Orthorhombic Cs4Ag2AsSb from first principles

This crystal was derived from Cs4Au2AsSb (Amm2) by replacing Au by Ag.

Method
VASP relaxed the cell in r2SCAN, with PBE PAW potentials (As, Ag, Sb, Cs_sv), a 450 eV cutoff, Gaussian smearing of 0.1 eV. That geometry also served for the hybrid HSE06 (VASP). A copy was also relaxed with PBEsol (VASP) and the machine-learned potential PET-OMat-S.

Computing times, on virtual CPUs of a shared Intel Xeon server
Method | k-points | One run
r2SCAN (VASP) | 5×6×6 | 5.6 min on 2 CPUs
PBEsol (VASP) | 5×6×6 | 4.3 min on 1 CPU
TASK (VASP) | 5×6×6 | 4.2 min on 2 CPUs
HSE06 (VASP) | 3×3×3 | 3.2 min on 16 CPUs
PET-OMat-S | n/a | under 1 s on 1 CPU
One run is the wall time to compute the 8-atom cell from scratch, at fixed geometry with those k-points, plus any analysis of its bands, orbitals and charges, which differs between methods.

Spin-orbit coupling is left out of the properties listed below, though the crystal holds Sb.

Structure
The crystal is orthorhombic (Amm2). Its primitive cell in POSCAR format:
Cs4Ag2AsSb
1.0
6.734 0 0
0 5.7316 4.1348
0 -5.7316 4.1348
As Sb Cs Ag
1 1 4 2
Direct
0.5 0.924 0.924
0 0.441 0.441
0 0.1736 0.8453
0 0.8453 0.1736
0.5 0.4877 0.1423
0.5 0.1423 0.4877
0.2741 0.6791 0.6791
0.7259 0.6791 0.6791

Properties
Property | r2SCAN | HSE06 | PBEsol | PET-OMat-S
Band gap (eV) | 1.34 | 1.66 | 1.04 | n/a
Formation energy (eV/atom) | −0.496 | n/a | −0.375 | −0.390
Volume per atom (Å³) | 39.90 | n/a | 37.85 | 41.45
Bulk modulus (GPa) | n/a | n/a | n/a | 14
Harmonic-mean hole mass (m_e) | 1.35 | n/a | 1.07 | n/a

In r2SCAN the gap is direct; the valence edge is mainly As p, Sb p and Ag d.

Stability
At 0 K, PET-OMat-S finds no imaginary vibration in a supercell of 64 atoms.